Relaxed structures: Ga2AlAsSb2

In Ga2AlAsSb2, every Sb atom was replaced by N or Bi. Each began in the structure of Ga2AlAsSb2, and the atoms and the lattice relaxed within its symmetry.

Ga2AlAsSb2 (P3m1), relaxed in r2SCAN (our DFT code):
{"group": "P3m1", "cell": {"a": 4.246, "c": 10.379}, "sites": [["Al", "1a", 0, 0, 0.9873], ["As", "1a", 0, 0, 0.75], ["Ga", "1b", "1/3", "2/3", 0.6781], ["Ga", "1c", "2/3", "1/3", 0.3335], ["Sb", "1b", "1/3", "2/3", 0.4224], ["Sb", "1c", "2/3", "1/3", 0.0786]]}

Ga2AlAsN2 (P3m1), relaxed in PBEsol (our DFT code):
{"group": "P3m1", "cell": {"a": 3.338, "c": 8.823}, "sites": [["Al", "1a", 0, 0, 0.0468], ["As", "1a", 0, 0, 0.7645], ["Ga", "1b", "1/3", "2/3", 0.6139], ["Ga", "1c", "2/3", "1/3", 0.3284], ["N", "1b", "1/3", "2/3", 0.3942], ["N", "1c", "2/3", "1/3", 0.1023]]}

Ga2AlAsBi2 (P3m1), relaxed in PBEsol (our DFT code):
{"group": "P3m1", "cell": {"a": 4.329, "c": 10.619}, "sites": [["Al", "1a", 0, 0, 0.981], ["As", "1a", 0, 0, 0.7492], ["Bi", "1b", "1/3", "2/3", 0.4261], ["Bi", "1c", "2/3", "1/3", 0.0767], ["Ga", "1b", "1/3", "2/3", 0.6845], ["Ga", "1c", "2/3", "1/3", 0.3326]]}

Ga2AlAsBi2 (P3m1), relaxed in TM (VASP):
{"group": "P3m1", "cell": {"a": 4.328, "c": 10.537}, "sites": [["Al", "1a", 0, 0, 0.9812], ["As", "1a", 0, 0, 0.7484], ["Bi", "1b", "1/3", "2/3", 0.4258], ["Bi", "1c", "2/3", "1/3", 0.0766], ["Ga", "1b", "1/3", "2/3", 0.6836], ["Ga", "1c", "2/3", "1/3", 0.3343]]}

Ga2AlAsBi2 (P3m1), held on the lattice of Ga2AlAsSb2, relaxed in r2SCAN (our DFT code):
{"group": "P3m1", "cell": {"a": 4.248, "c": 10.376}, "sites": [["Al", "1a", 0, 0, 0.9818], ["As", "1a", 0, 0, 0.7486], ["Bi", "1b", "1/3", "2/3", 0.4259], ["Bi", "1c", "2/3", "1/3", 0.0766], ["Ga", "1b", "1/3", "2/3", 0.6842], ["Ga", "1c", "2/3", "1/3", 0.3328]]}

Ga2AlAsBi2 (P3m1), held on the lattice of Ga2AlAsSb2, relaxed in PBEsol (our DFT code):
{"group": "P3m1", "cell": {"a": 4.235, "c": 10.346}, "sites": [["Al", "1a", 0, 0, 0.9808], ["As", "1a", 0, 0, 0.7473], ["Bi", "1b", "1/3", "2/3", 0.4268], ["Bi", "1c", "2/3", "1/3", 0.0769], ["Ga", "1b", "1/3", "2/3", 0.6853], ["Ga", "1c", "2/3", "1/3", 0.3329]]}
